Relaxed structures: FeB

In FeB, the spins of the Fe atoms were started parallel, alternating in sign from one plane of Fe to the next, or absent. The atoms, the lattice and the sizes of the moments relaxed in each state.

FeB (Pnma), spins ferromagnetic, relaxed in PBEsol (VASP):
{"group": "Pnma", "cell": {"a": 5.315, "b": 2.941, "c": 3.958}, "sites": [["B", "4c", 0.035, 0.25, 0.8792], ["Fe", "4c", 0.1778, 0.25, 0.3786]]}

FeB (Pnma), spins alternating (010) planes, relaxed in PBEsol (VASP):
{"group": "Pnma", "cell": {"a": 5.309, "b": 2.943, "c": 3.953}, "sites": [["B", "4c", 0.0374, 0.75, 0.6219], ["Fe", "4c", 0.1791, 0.75, 0.1244]]}

FeB (Pnma), no spin, relaxed in PBEsol (VASP):
{"group": "Pnma", "cell": {"a": 5.125, "b": 3.086, "c": 3.86}, "sites": [["B", "4c", 0.0395, 0.25, 0.877], ["Fe", "4c", 0.1826, 0.25, 0.3783]]}
